Relaxed structures: Ba2IrNiO6

In Ba2IrNiO6, one Ni atom in 4 was replaced by Co or Cu. All runs used one cell of 40 atoms, in which the atoms and the lattice relaxed.

Ba2IrNiO6 (Fm-3m), spin-polarized, relaxed in r2SCAN (VASP):
{"group": "Fm-3m", "cell": {"a": 8.047}, "sites": [["Ba", "8c", 0.25, 0.25, 0.25], ["Ir", "4b", 0, 0, 0.5], ["Ni", "4a", 0, 0, 0], ["O", "24e", 0, 0, 0.2568]]}

Co substituting for Ni in Ba2IrNiO6 (Fm-3m), 1 in 4, spin-polarized, relaxed in r2SCAN (VASP):
{"group": "Pm-3m", "cell": {"a": 8.044}, "sites": [["Ba", "8g", 0.2505, 0.2505, 0.2505], ["Co", "1a", 0, 0, 0], ["Ir", "1b", 0.5, 0.5, 0.5], ["Ir", "3d", 0, 0, 0.5], ["Ni", "3c", 0, 0.5, 0.5], ["O", "6e", 0, 0, 0.2547], ["O", "6f", 0.2569, 0.5, 0.5], ["O", "12h", 0, 0.2435, 0.5]]}

Co substituting for Ni in Ba2IrNiO6 (Fm-3m), 1 in 4, spin-polarized, relaxed in PBEsol (Quantum ESPRESSO):
{"group": "Pm-3m", "cell": {"a": 7.981}, "sites": [["Ba", "8g", 0.2506, 0.2506, 0.2506], ["Co", "1a", 0, 0, 0], ["Ir", "1b", 0.5, 0.5, 0.5], ["Ir", "3d", 0, 0, 0.5], ["Ni", "3c", 0, 0.5, 0.5], ["O", "6e", 0, 0, 0.2534], ["O", "6f", 0.2552, 0.5, 0.5], ["O", "12h", 0, 0.2452, 0.5]]}

Cu substituting for Ni in Ba2IrNiO6 (Fm-3m), 1 in 4, spin-polarized, relaxed in r2SCAN (VASP):
{"group": "Pm-3m", "cell": {"a": 8.055}, "sites": [["Ba", "8g", 0.2498, 0.2498, 0.2498], ["Cu", "1a", 0, 0, 0], ["Ir", "1b", 0.5, 0.5, 0.5], ["Ir", "3d", 0, 0, 0.5], ["Ni", "3c", 0, 0.5, 0.5], ["O", "6e", 0, 0, 0.2571], ["O", "6f", 0.2569, 0.5, 0.5], ["O", "12h", 0, 0.243, 0.5]]}

Cu substituting for Ni in Ba2IrNiO6 (Fm-3m), 1 in 4, spin-polarized, relaxed in PBEsol (Quantum ESPRESSO):
{"group": "Pm-3m", "cell": {"a": 7.996}, "sites": [["Ba", "8g", 0.2498, 0.2498, 0.2498], ["Cu", "1a", 0, 0, 0], ["Ir", "1b", 0.5, 0.5, 0.5], ["Ir", "3d", 0, 0, 0.5], ["Ni", "3c", 0, 0.5, 0.5], ["O", "6e", 0, 0, 0.2573], ["O", "6f", 0.2555, 0.5, 0.5], ["O", "12h", 0, 0.2446, 0.5]]}
